Relaxed structures from a DFT study of Mo on Pb's site in PbTiO3 (P4mm)

They can include metastable forms and reference structures, such as a clean host or a free molecule. Learned potentials proposed many of the starting structures, and made any amorphous part.

A periodic cell (MoO36Pb11Ti12, charge +4), relaxed in r2SCAN:
60
Lattice="7.6846 -3.8423 4.4826 3.8423 7.6846 -4.4826 -3.8423 7.6846 4.4826" pbc="T T T"
Mo 3.842 7.663 -3.893
O 3.812 5.954 -2.918
Ti 5.861 5.706 -2.259
O 1.889 1.86 -0.566
O 1.858 5.724 -0.577
O 1.904 9.586 -0.575
O 5.707 5.758 -0.514
Pb 7.669 3.749 0.039
Pb -0.005 7.72 0.04
Pb 3.843 3.849 0.104
Pb 3.814 7.675 0.111
Pb 7.656 7.718 0.055
Pb 3.852 11.494 0.104
Pb -0.037 3.998 0.161
O 9.799 3.796 1.539
O 1.71 -0.003 1.574
O 0 1.714 1.56
O 7.761 5.679 1.602
O 5.811 7.695 1.615
O 7.72 1.966 1.663
O 1.83 3.843 1.738
O 5.749 3.798 1.659
O 3.817 5.74 1.714
O 1.925 7.704 1.703
O -0.008 9.594 1.682
O 3.831 9.67 1.667
O 1.837 11.583 1.723
O 5.845 -0.085 1.815
O 3.833 1.826 1.751
O -0.099 5.818 1.838
Ti 5.76 5.737 2.032
Ti 9.544 1.843 2.145
Ti 5.792 1.861 2.146
Ti 1.963 1.983 2.097
Ti 1.887 9.599 2.143
Ti 5.755 9.6 2.056
Ti 1.854 5.82 2.163
Ti 9.56 5.867 2.165
O 6.649 -2.814 3.806
O 1.854 1.891 3.845
O 5.854 5.814 3.789
O -2.839 6.657 3.803
O 5.828 9.629 3.8
O 5.834 1.924 3.901
O 1.935 5.848 3.923
O 1.9 9.539 3.912
Pb 3.883 3.888 4.332
Pb 7.596 7.644 4.507
Pb 3.84 7.657 4.475
Pb 0.146 7.651 4.647
O 3.849 1.932 5.946
O 1.936 3.859 5.951
O 5.746 3.885 6.001
O 3.909 5.765 5.997
O 5.833 7.692 6.184
O 5.765 0.042 6.345
O 0.028 5.781 6.384
Ti 5.573 2.165 6.617
Ti 2.189 5.575 6.632
Ti 5.801 5.768 6.662

A periodic cell (MoO36Pb11Ti12, charge +2, atomic moments summing to 1.9 μB), relaxed in r2SCAN:
60
Lattice="7.6846 -3.8423 4.4826 3.8423 7.6846 -4.4826 -3.8423 7.6846 4.4826" pbc="T T T"
Mo 3.546 7.677 -3.896
O 3.757 5.89 -2.863
Ti 5.772 5.777 -2.395
O 1.899 1.957 -0.585
O 5.709 5.888 -0.639
O 1.874 5.692 -0.525
O 1.905 9.701 -0.535
Pb 0.003 3.843 0.065
Pb 3.828 3.837 0.082
Pb 7.591 3.839 0.094
Pb 0.004 7.699 0.11
Pb 3.884 7.742 0.146
Pb 7.615 7.736 0.066
Pb 0.003 11.54 0.093
Pb 3.818 11.542 0.086
O 1.628 -0.015 1.381
O -0.082 1.786 1.613
O 3.805 1.794 1.68
O 7.694 1.966 1.655
O 1.865 3.8 1.709
O 5.714 3.832 1.663
O 9.623 3.848 1.72
O 7.681 5.724 1.672
O -0.004 5.766 1.686
O 3.836 5.761 1.702
O 1.921 7.711 1.722
O 0.002 9.612 1.702
O 1.845 11.578 1.718
O 5.843 -0.055 1.759
O 5.786 7.74 1.771
O 3.881 9.682 1.811
Ti 1.912 1.905 2.036
Ti 5.756 1.881 2.114
Ti 1.914 5.78 2.12
Ti 5.748 5.777 2.145
Ti 9.535 1.843 2.203
Ti 9.534 5.848 2.192
Ti 1.932 9.607 2.17
Ti 5.876 9.734 2.166
O 1.902 1.741 3.789
O 6.224 -2.43 3.873
O 5.777 1.938 3.864
O -1.926 5.707 3.877
O 5.768 5.726 3.895
O 1.932 5.837 3.881
O 1.897 9.588 3.935
O 6.221 10.136 3.889
Pb 3.934 3.837 4.454
Pb 0.013 7.632 4.52
Pb 3.789 7.622 4.555
O 3.854 1.918 6.043
O 1.943 3.856 5.986
O 3.876 5.751 6.048
O 5.774 -0.014 6.161
O 5.762 3.839 6.158
O 5.765 7.699 6.179
O -0.004 5.813 6.253
Ti 5.774 1.935 6.61
Ti 2.06 5.663 6.629
Ti 5.791 5.742 6.636

A periodic cell (MoO36Pb11Ti12, charge +3, atomic moments summing to 0.9 μB), relaxed in r2SCAN:
60
Lattice="7.6846 -3.8423 4.4826 3.8423 7.6846 -4.4826 -3.8423 7.6846 4.4826" pbc="T T T"
Mo 3.466 7.676 -3.833
O 3.718 5.907 -2.868
Ti 5.791 5.763 -2.435
O 5.711 5.89 -0.677
O 1.909 1.973 -0.563
O 1.857 5.665 -0.487
O 1.888 9.73 -0.499
Pb 7.6 7.751 0.041
Pb 3.82 3.84 0.067
Pb 7.513 3.839 0.051
Pb -0.013 3.857 0.068
Pb -0.012 7.694 0.126
Pb -0.002 11.515 0.099
Pb 3.826 11.552 0.068
Pb 3.91 7.74 0.179
O 1.517 -0.017 1.317
O -0.121 1.77 1.599
O 5.715 3.832 1.637
O 3.801 1.766 1.676
O 7.708 1.99 1.652
O 1.853 3.793 1.723
O 7.691 5.7 1.675
O -0.013 5.76 1.702
O 3.835 5.758 1.708
O 1.917 7.712 1.731
O -0.001 9.617 1.716
O 1.84 11.581 1.724
O 5.866 -0.061 1.768
O 9.686 3.849 1.822
O 5.8 7.744 1.777
O 3.899 9.685 1.821
Ti 1.918 1.911 1.996
Ti 5.755 1.875 2.098
Ti 1.916 5.782 2.12
Ti 5.749 5.786 2.14
Ti 9.506 1.8 2.241
Ti 9.502 5.896 2.228
Ti 1.945 9.605 2.159
Ti 5.896 9.751 2.154
O 1.896 1.713 3.749
O 5.777 1.938 3.847
O 6.315 -2.519 3.853
O -1.914 5.694 3.907
O 5.778 5.728 3.888
O 1.931 5.84 3.887
O 1.915 9.601 3.93
O 6.32 10.234 3.871
Pb 3.953 3.838 4.43
Pb 0.046 7.624 4.49
Pb 3.794 7.614 4.538
O 3.851 1.923 6.021
O 1.946 3.856 5.965
O 3.881 5.746 6.03
O 5.761 0.001 6.181
O 5.758 3.837 6.18
O 0.001 5.835 6.245
O 5.753 7.687 6.202
Ti 5.77 1.947 6.643
Ti 2.092 5.656 6.611
Ti 5.792 5.729 6.659

A periodic cell (MoO36Pb11Ti12, charge +4), relaxed in r2SCAN:
60
Lattice="7.6846 -3.8423 4.4826 3.8423 7.6846 -4.4826 -3.8423 7.6846 4.4826" pbc="T T T"
Mo 3.767 7.727 -3.503
O 3.769 5.936 -2.865
Ti 5.874 5.713 -2.405
O 1.77 5.701 -0.581
O 5.752 5.791 -0.648
O 1.97 2.041 -0.539
O 1.823 9.658 -0.446
Pb 7.531 3.834 0.007
Pb 3.809 3.916 0.03
Pb 3.752 11.434 0.044
Pb -0.05 3.987 0.082
Pb -0.077 7.705 0.134
Pb 7.572 7.761 0.107
Pb 3.83 7.695 0.205
O 1.744 0.058 1.572
O 7.651 2.004 1.645
O 5.71 3.868 1.637
O 5.752 0.03 1.667
O -0.081 1.819 1.698
O 3.792 1.918 1.682
O 9.672 3.905 1.675
O 7.667 5.747 1.726
O -0.036 5.765 1.728
O 3.75 5.779 1.738
O 5.723 7.692 1.663
O -0.058 9.636 1.723
O 3.794 9.611 1.679
O 1.862 11.565 1.703
O 1.814 3.885 1.761
O 1.856 7.682 1.779
Ti 9.446 1.849 2.144
Ti 5.727 1.916 2.092
Ti 1.982 2.061 2.135
Ti 5.707 5.76 2.142
Ti 1.853 9.628 2.126
Ti 5.749 9.684 2.15
Ti 1.858 5.812 2.193
Ti 9.444 5.889 2.287
O 1.958 1.883 3.88
O 5.766 1.925 3.856
O 5.752 5.795 3.895
O 5.629 9.567 3.894
O 1.906 9.691 3.899
O -1.886 5.762 4.019
O 1.865 5.813 4.04
Pb 3.926 7.804 4.406
Pb -0.124 7.859 4.414
Pb 7.594 7.676 4.534
Pb 3.962 3.742 4.581
Ti 1.956 5.807 5.939
O 1.857 3.888 6.111
O 3.817 5.818 6.125
O 3.833 1.888 6.179
O 5.755 3.854 6.233
O 0.008 5.852 6.244
O 5.742 7.727 6.173
O 5.771 -0.003 6.288
Ti 5.702 5.771 6.678
Ti 5.718 1.964 6.757
O 3.635 4.026 8.286

A periodic cell (MoO36Pb11Ti12, charge +3, atomic moments summing to 0.9 μB), relaxed in r2SCAN:
60
Lattice="7.6846 -3.8423 4.4826 3.8423 7.6846 -4.4826 -3.8423 7.6846 4.4826" pbc="T T T"
Mo 3.76 7.729 -3.608
O 3.791 5.888 -2.829
Ti 5.836 5.728 -2.395
O 1.965 2.031 -0.576
O 1.797 5.678 -0.568
O 5.773 5.78 -0.636
O 1.833 9.644 -0.46
Pb 7.577 3.814 0.024
Pb 3.817 3.874 0.039
Pb 3.732 11.442 0.038
Pb -0.015 3.932 0.087
Pb -0.061 7.699 0.113
Pb 7.599 7.736 0.089
Pb 3.838 7.682 0.171
O 1.791 0.038 1.59
O 7.671 1.971 1.629
O 5.737 3.852 1.626
O 5.742 7.681 1.636
O 5.752 0.007 1.668
O -0.065 1.833 1.726
O 3.803 1.915 1.669
O 1.834 3.862 1.74
O 9.651 3.875 1.717
O -0.022 5.748 1.699
O 7.685 5.739 1.687
O 3.77 5.762 1.723
O 1.868 7.667 1.749
O -0.048 9.619 1.71
O 3.804 9.596 1.661
O 1.873 11.553 1.691
Ti 5.744 1.899 2.078
Ti 1.964 2.008 2.141
Ti 5.734 5.751 2.112
Ti 1.861 9.62 2.116
Ti 5.756 9.67 2.109
Ti 9.5 1.862 2.155
Ti 1.873 5.795 2.16
Ti 9.481 5.846 2.27
O 5.775 1.917 3.84
O 1.967 1.864 3.888
O 5.775 5.785 3.864
O 5.654 9.548 3.856
O 1.921 9.677 3.886
O -1.893 5.747 3.96
O 1.866 5.807 4.009
Pb -0.17 7.825 4.433
Pb 3.947 7.804 4.406
Pb 3.963 3.736 4.547
Pb 7.612 7.715 4.538
Ti 1.947 5.797 5.907
O 3.842 1.881 6.134
O 1.863 3.872 6.064
O 3.823 5.807 6.067
O 5.747 7.715 6.149
O 5.771 -0.021 6.249
O 5.764 3.842 6.187
O 0.001 5.821 6.19
Ti 5.709 5.765 6.64
Ti 5.731 1.938 6.698
O 3.599 4.055 8.187

A periodic cell (MoO36Pb11Ti12, charge +2, atomic moments summing to 1.8 μB), relaxed in r2SCAN:
60
Lattice="7.6846 -3.8423 4.4826 3.8423 7.6846 -4.4826 -3.8423 7.6846 4.4826" pbc="T T T"
Mo 3.596 7.623 -3.877
O 3.781 5.895 -2.842
Ti 5.805 5.758 -2.398
O 1.892 1.929 -0.59
O 5.752 5.844 -0.64
O 1.922 9.696 -0.577
O 1.877 5.711 -0.519
Pb -0.019 3.83 0.04
Pb 7.627 7.751 0.05
Pb 3.838 3.846 0.07
Pb 7.622 3.87 0.068
Pb -0.007 7.706 0.093
Pb 0.009 11.518 0.081
Pb 3.841 11.542 0.067
Pb 3.898 7.756 0.156
O 1.657 -0.026 1.423
O -0.071 1.759 1.571
O 5.722 3.839 1.646
O 5.829 -0.031 1.709
O 3.802 1.814 1.662
O 7.699 1.968 1.67
O 1.852 3.809 1.691
O 9.656 3.838 1.716
O 7.686 5.72 1.66
O -0.014 5.783 1.683
O 3.837 5.762 1.678
O 1.927 7.718 1.691
O 0.004 9.615 1.681
O 1.856 11.57 1.691
O 5.794 7.745 1.765
O 3.888 9.679 1.786
Ti 1.916 1.923 2.019
Ti 5.756 1.906 2.09
Ti 1.909 5.786 2.088
Ti 5.746 5.8 2.125
Ti 9.528 1.847 2.211
Ti 9.539 5.85 2.151
Ti 1.942 9.61 2.151
Ti 5.886 9.755 2.156
O 1.882 1.798 3.774
O 5.764 1.93 3.844
O 6.053 -2.259 3.872
O -1.977 5.763 3.867
O 1.935 5.829 3.85
O 5.767 5.75 3.878
O 1.897 9.597 3.912
O 6.253 10.151 3.891
Pb 3.912 3.874 4.443
Pb 0.01 7.658 4.491
Pb 3.791 7.63 4.552
O 3.846 1.927 6.016
O 1.94 3.863 5.985
O 5.781 -0.003 6.147
O 5.752 3.85 6.129
O 3.871 5.771 6.062
O 0.006 5.822 6.213
O 5.781 7.707 6.189
Ti 5.764 1.958 6.598
Ti 2.018 5.714 6.612
Ti 5.774 5.742 6.626

A periodic cell (MoO36Pb11Ti12, charge +2, atomic moments summing to 1.8 μB), relaxed in r2SCAN:
60
Lattice="7.6846 -3.8423 4.4826 3.8423 7.6846 -4.4826 -3.8423 7.6846 4.4826" pbc="T T T"
Mo 3.663 7.527 -3.847
O 3.818 5.829 -2.803
Ti 5.837 5.702 -2.363
O 1.932 1.88 -0.576
O 5.794 5.778 -0.604
O 1.962 9.633 -0.581
O 1.889 5.672 -0.503
Pb -0.012 3.803 0.051
Pb 3.855 3.807 0.091
Pb 7.655 3.83 0.08
Pb 0.01 7.667 0.111
Pb 7.662 7.695 0.073
Pb 0.037 11.457 0.093
Pb 3.878 11.479 0.084
Pb 3.914 7.715 0.182
O 1.703 -0.079 1.482
O -0.044 1.693 1.545
O 5.839 -0.06 1.708
O 3.82 1.779 1.687
O 7.721 1.922 1.688
O 1.862 3.769 1.706
O 5.745 3.798 1.668
O 9.694 3.787 1.713
O 0.001 5.75 1.719
O 3.856 5.716 1.699
O 7.714 5.669 1.682
O 1.951 7.675 1.714
O 0.027 9.574 1.695
O 1.885 11.522 1.703
O 5.822 7.702 1.785
O 3.913 9.635 1.806
Ti 1.933 1.885 2.043
Ti 5.773 1.874 2.111
Ti 1.923 5.743 2.114
Ti 5.766 5.753 2.139
Ti 9.571 5.799 2.145
Ti 9.547 1.807 2.228
Ti 1.958 9.566 2.175
Ti 5.917 9.712 2.177
O 1.878 1.784 3.798
O 5.969 -2.197 3.885
O 5.794 1.883 3.865
O 5.784 5.71 3.892
O -2.021 5.786 3.888
O 1.963 5.779 3.875
O 1.907 9.556 3.934
O 6.306 10.112 3.907
Pb 3.925 3.847 4.467
Pb 0.013 7.627 4.506
Pb 3.806 7.59 4.566
O 3.87 1.889 6.029
O 1.96 3.82 6.015
O 5.774 3.817 6.137
O 3.887 5.739 6.093
O 5.808 -0.041 6.177
O 0.021 5.774 6.212
O 5.805 7.667 6.198
Ti 5.774 1.932 6.622
Ti 2.014 5.694 6.623
Ti 5.789 5.709 6.641

A periodic cell (MoO69Pb22Ti23, charge +4), relaxed in r2SCAN:
115
Lattice="-11.5269 3.8423 0 0 -11.5269 4.4826 -3.8423 7.6846 8.9651" pbc="T T T"
Mo -11.524 3.85 0.936
O -9.72 3.856 1.548
O -5.75 0.008 1.619
O -1.778 0.037 1.626
O -11.533 2.051 1.559
O -3.838 -1.855 1.675
O -9.639 -0.012 1.68
O -3.775 1.87 1.68
O -7.652 1.966 1.675
Ti -9.595 -1.956 2.105
Ti -2.019 -2.033 2.093
Ti -5.789 -1.91 2.138
Ti -9.476 1.809 2.061
Ti -5.726 1.91 2.112
Ti -1.999 2.028 2.239
O -1.931 -1.955 3.839
O -9.583 1.908 3.805
O -9.55 5.762 3.824
O -5.724 -5.814 3.91
O -1.858 -5.816 3.858
O -9.5 -5.665 3.914
O -9.639 -2.012 3.873
O -5.771 -1.905 3.899
O -5.743 1.895 3.866
O -1.939 1.952 3.981
Pb -7.599 -7.681 4.446
Pb -3.862 -7.628 4.517
Pb -7.628 -3.809 4.518
Pb -11.442 -3.713 4.466
Pb -11.503 0.022 4.549
Pb -3.816 -3.831 4.581
Pb -7.646 0.005 4.599
Pb -3.848 -0.009 4.608
Pb -11.498 3.832 4.647
Pb -7.635 3.817 4.577
Pb -3.853 3.858 4.628
O -5.692 -7.711 6.092
O -11.538 -5.892 6.11
O -3.79 -5.8 6.105
O -1.899 -3.849 6.144
O -11.492 -1.936 6.104
O -11.504 1.918 6.141
O -7.669 5.749 6.133
O -1.846 -7.727 6.158
O -7.649 -5.823 6.155
O -9.62 -3.84 6.159
O -5.741 -3.843 6.186
O -7.654 -1.948 6.196
O -3.852 -1.936 6.194
O -9.586 -0.001 6.166
O -5.759 -0.037 6.204
O -7.669 1.904 6.17
O -3.837 1.904 6.202
O -13.429 3.827 6.157
O -9.587 3.832 6.165
O -5.753 3.835 6.184
O -11.496 5.748 6.172
O -13.422 7.687 6.214
Ti -5.7 -5.784 6.585
Ti -1.871 -5.756 6.575
Ti -9.475 -5.663 6.56
Ti -9.583 -1.885 6.631
Ti -5.747 -1.938 6.635
Ti -1.899 -1.929 6.616
Ti -9.588 1.918 6.618
Ti -5.751 1.923 6.638
Ti -13.426 5.77 6.592
Ti -9.578 5.756 6.606
Ti -5.738 5.78 6.654
O -5.713 -5.814 8.333
O -13.416 -1.917 8.333
O -9.611 -1.902 8.385
O -13.401 1.918 8.368
O -9.574 1.917 8.385
O -5.753 1.953 8.401
O -5.865 5.689 8.399
O -13.444 5.759 8.367
O -9.523 5.822 8.377
O -5.751 -1.927 8.486
O -13.365 9.55 8.467
Pb -3.85 3.776 8.945
Pb -7.791 7.624 8.95
Pb -7.743 -3.974 9.011
Pb -3.684 -3.99 9.049
Pb -7.786 0.099 9.022
Pb -3.679 0.065 8.961
Pb -7.689 3.824 9.003
Pb -11.499 7.645 8.97
Pb -11.53 -3.792 9.096
Pb -11.523 -0.01 9.091
Pb -11.503 3.802 9.067
Ti -5.718 -1.948 10.382
O -9.577 -3.86 10.628
O -5.772 -3.848 10.586
O -7.644 -1.927 10.649
O -3.829 -1.905 10.585
O -7.665 1.927 10.647
O -3.821 1.898 10.588
O -13.427 3.833 10.609
O -3.814 -5.793 10.678
O -11.507 -1.934 10.681
O -13.4 -0.015 10.673
O -9.584 0.008 10.66
O -5.753 -0.04 10.658
O -11.504 1.934 10.668
O -5.711 3.835 10.65
O -9.581 3.862 10.678
O -11.525 5.783 10.65
Ti -9.555 -1.929 11.067
Ti -13.442 1.902 11.135
Ti -9.588 1.939 11.104
Ti -5.739 1.855 11.059
Ti -13.427 -1.923 11.2
O -3.98 -3.69 12.726
O -9.565 -1.939 12.835

A periodic cell (MoO69Pb22Ti23, charge +2, atomic moments summing to 1.9 μB), relaxed in r2SCAN:
115
Lattice="-11.5269 3.8423 0 0 -11.5269 4.4826 -3.8423 7.6846 8.9651" pbc="T T T"
Mo -0.288 0 0.589
O -9.911 3.843 1.391
O -11.606 2.061 1.627
O -3.84 -1.86 1.694
O -9.675 0.046 1.695
O -5.818 0.032 1.684
O -1.884 0.006 1.738
O -3.838 1.892 1.688
O -7.741 2.038 1.664
Ti -9.625 -1.93 2.131
Ti -5.796 -1.903 2.127
Ti -9.617 1.938 2.071
Ti -5.796 1.946 2.122
Ti -1.992 -1.997 2.209
Ti -1.991 2 2.201
O -9.628 2.037 3.821
O -9.611 5.664 3.801
O -9.661 -5.754 3.872
O -5.743 -5.805 3.896
O -1.903 -5.748 3.92
O -9.629 -1.953 3.889
O -5.801 -1.914 3.883
O -5.798 1.966 3.875
O -1.946 1.969 3.95
O -1.949 -1.956 3.958
Pb -7.72 -7.691 4.461
Pb -11.504 -3.831 4.534
Pb -7.687 -3.823 4.55
Pb -3.891 -7.622 4.574
Pb -3.854 -3.834 4.604
Pb -11.506 0.02 4.604
Pb -7.676 0.035 4.601
Pb -3.873 0.02 4.631
Pb -3.864 3.85 4.603
Pb -11.488 3.873 4.621
Pb -7.659 3.903 4.654
O -5.734 -7.695 6.097
O -11.602 -5.899 6.102
O -7.735 -5.882 6.12
O -11.511 -1.91 6.148
O -7.707 -1.942 6.134
O -1.887 -7.701 6.162
O -3.841 -5.782 6.151
O -9.662 -3.877 6.158
O -5.814 -3.868 6.16
O -1.917 -3.838 6.171
O -3.863 -1.932 6.184
O -9.59 0.02 6.187
O -5.792 0.01 6.172
O -11.503 1.942 6.191
O -3.861 1.923 6.198
O -7.678 1.955 6.189
O -13.465 3.854 6.187
O -9.587 3.87 6.218
O -11.514 5.771 6.208
O -13.457 7.689 6.16
O -5.726 3.9 6.336
O -7.631 5.816 6.312
Ti -9.61 -5.764 6.531
Ti -5.784 -5.782 6.584
Ti -1.897 -5.748 6.595
Ti -9.602 -1.908 6.621
Ti -5.782 -1.916 6.61
Ti -1.909 -1.902 6.608
Ti -13.449 5.778 6.624
Ti -9.59 1.938 6.666
Ti -5.769 1.951 6.677
Ti -9.581 5.78 6.691
Ti -5.642 5.864 6.67
O -5.8 -5.806 8.336
O -13.418 -1.922 8.35
O -9.576 -1.921 8.379
O -5.803 -1.91 8.364
O -13.426 1.93 8.366
O -5.779 1.885 8.434
O -9.559 1.954 8.426
O -13.461 5.806 8.39
O -5.317 6.268 8.399
O -13.497 9.587 8.358
O -9.622 5.809 8.451
Pb -3.771 -3.848 8.945
Pb -3.838 -0.008 9.05
Pb -3.833 3.835 9.039
Pb -11.564 7.681 9.04
Pb -7.672 -3.857 9.075
Pb -11.517 -3.835 9.098
Pb -7.626 -0.069 9.133
Pb -11.501 -0.019 9.071
Pb -11.551 3.835 9.075
Pb -7.736 3.764 9.095
Pb -7.768 7.693 9.059
O -3.82 -5.743 10.546
O -5.718 -3.853 10.483
O -3.82 -1.944 10.536
O -13.424 -0.001 10.616
O -3.849 1.921 10.64
O -13.461 3.844 10.638
O -9.604 -3.853 10.662
O -11.512 -1.929 10.662
O -9.576 -0.016 10.674
O -11.514 1.923 10.671
O -7.662 1.928 10.661
O -9.583 3.851 10.659
O -5.745 3.856 10.681
O -11.553 5.781 10.652
O -7.626 -1.981 10.763
O -5.729 -0.065 10.792
Ti -5.635 -2.039 11.133
Ti -13.442 -1.91 11.09
Ti -9.57 -1.938 11.122
Ti -13.446 1.902 11.089
Ti -9.6 1.908 11.1
Ti -5.745 1.879 11.13
O -5.313 -2.432 12.866
O -9.617 -1.945 12.88

A periodic cell (MoO69Pb22Ti23, charge +3, atomic moments summing to 0.9 μB), relaxed in r2SCAN:
115
Lattice="-11.5269 3.8423 0 0 -11.5269 4.4826 -3.8423 7.6846 8.9651" pbc="T T T"
Mo -11.563 3.87 0.844
O -5.754 0.003 1.632
O -11.543 2.021 1.613
O -9.708 3.847 1.595
O -3.842 -1.873 1.682
O -9.642 -0.005 1.686
O -1.826 0.025 1.686
O -3.796 1.881 1.672
O -7.677 1.95 1.679
Ti -1.993 -2.005 2.132
Ti -9.609 -1.942 2.113
Ti -5.79 -1.914 2.146
Ti -9.534 1.847 2.091
Ti -5.751 1.912 2.107
Ti -1.993 1.996 2.241
O -9.592 1.904 3.842
O -5.752 -5.799 3.913
O -1.877 -5.807 3.867
O -9.513 -5.677 3.887
O -9.645 -2 3.88
O -1.948 -1.958 3.882
O -5.775 -1.909 3.906
O -5.761 1.899 3.862
O -9.57 5.76 3.855
O -1.96 1.956 3.988
Pb -7.687 -7.684 4.488
Pb -3.887 -7.649 4.535
Pb -11.462 -3.763 4.506
Pb -7.665 -3.838 4.536
Pb -3.835 -3.837 4.58
Pb -11.522 0.008 4.552
Pb -7.668 0.002 4.59
Pb -3.861 -0.005 4.608
Pb -11.514 3.835 4.639
Pb -7.657 3.817 4.581
Pb -3.863 3.847 4.616
O -5.725 -7.708 6.105
O -1.874 -7.733 6.139
O -3.819 -5.795 6.11
O -1.918 -3.857 6.147
O -11.51 -1.946 6.102
O -11.52 1.912 6.143
O -7.685 5.749 6.135
O -11.551 -5.863 6.159
O -7.678 -5.812 6.161
O -9.632 -3.855 6.152
O -5.756 -3.841 6.19
O -7.67 -1.946 6.188
O -3.868 -1.933 6.197
O -9.601 -0.009 6.16
O -5.773 -0.034 6.198
O -7.682 1.901 6.17
O -3.854 1.903 6.202
O -13.447 3.829 6.163
O -9.605 3.829 6.171
O -5.77 3.834 6.176
O -11.512 5.751 6.177
O -13.438 7.688 6.207
Ti -5.738 -5.787 6.584
Ti -1.896 -5.77 6.564
Ti -9.531 -5.709 6.587
Ti -9.599 -1.904 6.62
Ti -5.767 -1.935 6.622
Ti -1.915 -1.931 6.607
Ti -9.604 1.914 6.611
Ti -5.765 1.925 6.643
Ti -13.441 5.772 6.593
Ti -9.593 5.752 6.612
Ti -5.754 5.782 6.639
O -5.742 -5.82 8.335
O -13.437 -1.933 8.322
O -9.623 -1.911 8.374
O -13.415 1.916 8.359
O -9.588 1.904 8.378
O -5.775 1.945 8.403
O -5.87 5.684 8.382
O -13.45 5.756 8.366
O -9.54 5.808 8.381
O -13.391 9.561 8.446
O -5.778 -1.915 8.473
Pb -7.768 -3.973 9.005
Pb -3.702 -3.986 9.034
Pb -7.803 0.105 9.018
Pb -3.692 0.092 8.963
Pb -7.684 3.84 9.03
Pb -3.863 3.837 8.996
Pb -7.764 7.623 9.002
Pb -11.523 7.663 9.005
Pb -11.543 -3.798 9.097
Pb -11.533 -0.01 9.081
Pb -11.508 3.814 9.07
Ti -5.731 -1.944 10.368
O -5.794 -3.851 10.545
O -3.841 -1.903 10.543
O -9.593 -3.859 10.633
O -13.414 -0.016 10.646
O -3.834 1.902 10.602
O -13.439 3.838 10.608
O -3.831 -5.794 10.655
O -11.522 -1.934 10.673
O -7.66 -1.927 10.651
O -9.6 0.006 10.656
O -5.764 -0.042 10.66
O -11.52 1.929 10.653
O -7.682 1.919 10.654
O -5.734 3.838 10.661
O -9.598 3.857 10.68
O -11.533 5.778 10.657
Ti -9.569 -1.932 11.081
Ti -13.457 1.905 11.108
Ti -9.607 1.933 11.111
Ti -5.75 1.863 11.071
Ti -13.445 -1.921 11.18
O -4.056 -3.637 12.644
O -9.581 -1.949 12.844

A periodic cell (MoO36Pb11Ti12, charge +4), relaxed in HSE06:
60
Lattice="7.6846 -3.8423 4.4826 3.8423 7.6846 -4.4826 -3.8423 7.6846 4.4826" pbc="T T T"
Mo 3.769 7.727 -3.469
O 3.767 5.941 -2.86
Ti 5.886 5.704 -2.401
O 5.763 5.77 -0.68
O 1.968 2.041 -0.582
O 1.759 5.693 -0.617
O 1.812 9.661 -0.486
Pb 7.531 3.839 0.038
Pb 3.807 3.924 0.064
Pb -0.037 3.994 0.121
Pb 7.569 7.762 0.142
Pb 3.755 11.427 0.073
Pb -0.068 7.704 0.174
Pb 3.826 7.693 0.229
O 5.75 0.023 1.643
O 1.741 0.058 1.58
O 7.651 2 1.634
O 5.711 3.868 1.631
O -0.079 1.813 1.706
O 3.791 1.92 1.679
O 9.678 3.904 1.68
O 7.667 5.747 1.722
O -0.025 5.765 1.738
O 3.746 5.779 1.741
O 5.721 7.69 1.652
O -0.057 9.635 1.715
O 3.787 9.612 1.665
O 1.859 11.564 1.696
O 1.82 3.888 1.772
O 1.858 7.674 1.786
Ti 9.443 1.844 2.146
Ti 5.729 1.907 2.1
Ti 1.987 2.066 2.145
Ti 5.71 5.761 2.146
Ti 1.849 9.63 2.134
Ti 5.743 9.686 2.148
Ti 1.865 5.817 2.215
Ti 9.439 5.894 2.278
O 5.774 1.916 3.823
O 1.96 1.898 3.855
O 5.752 5.794 3.861
O 5.631 9.565 3.851
O 1.894 9.695 3.868
O -1.893 5.765 3.982
O 1.872 5.818 4.037
Pb 3.935 7.814 4.426
Pb -0.124 7.865 4.44
Pb 3.962 3.74 4.612
Pb 7.596 7.672 4.557
Ti 1.958 5.811 5.924
O 1.857 3.896 6.102
O 3.802 5.816 6.114
O 3.829 1.895 6.177
O 5.753 3.854 6.232
O 0.008 5.847 6.22
O 5.737 7.729 6.16
O 5.767 -0.005 6.283
Ti 5.702 5.776 6.677
Ti 5.72 1.96 6.762
O 3.63 4.029 8.331

A periodic cell (MoO36Pb11Ti12, charge +3, net moment 1 μB), relaxed in HSE06:
60
Lattice="7.6846 -3.8423 4.4826 3.8423 7.6846 -4.4826 -3.8423 7.6846 4.4826" pbc="T T T"
Mo 3.762 7.735 -3.582
O 3.788 5.892 -2.837
Ti 5.842 5.725 -2.388
O 5.778 5.769 -0.668
O 1.968 2.032 -0.624
O 1.792 5.673 -0.605
O 1.825 9.646 -0.492
Pb 7.575 3.827 0.065
Pb -0.013 3.938 0.132
Pb 3.826 3.885 0.074
Pb -0.052 7.7 0.144
Pb 7.607 7.727 0.123
Pb 3.735 11.43 0.063
Pb -0.063 11.55 0.086
Pb 3.829 7.681 0.187
O 1.788 0.041 1.593
O 5.751 0.001 1.642
O 7.672 1.968 1.616
O 5.735 3.851 1.623
O 5.738 7.677 1.624
O 3.798 9.595 1.648
O -0.062 1.833 1.735
O 3.798 1.917 1.664
O 1.842 3.866 1.744
O 9.655 3.878 1.717
O -0.01 5.75 1.709
O 7.686 5.743 1.695
O 3.764 5.766 1.726
O -0.046 9.617 1.698
O 1.873 11.555 1.682
O 1.87 7.657 1.757
Ti 5.743 1.891 2.081
Ti 5.736 5.749 2.125
Ti 1.858 9.621 2.12
Ti 5.749 9.669 2.107
Ti 9.499 1.862 2.159
Ti 1.965 2.011 2.157
Ti 1.88 5.797 2.187
Ti 9.48 5.852 2.272
O 5.78 1.905 3.802
O 5.771 5.783 3.837
O 5.646 9.546 3.812
O 1.913 9.678 3.85
O 1.971 1.874 3.867
O -1.901 5.753 3.925
O 1.874 5.804 4.008
Pb 3.946 7.802 4.433
Pb -0.173 7.827 4.464
Pb 3.97 3.737 4.569
Ti 1.949 5.799 5.891
O 3.838 1.883 6.133
O 1.864 3.877 6.056
O 3.812 5.8 6.06
O 5.741 7.719 6.138
O 5.768 -0.022 6.247
O 5.763 3.84 6.184
O -0.002 5.816 6.168
Ti 5.713 5.769 6.631
Ti 5.732 1.936 6.703
O 3.593 4.061 8.235
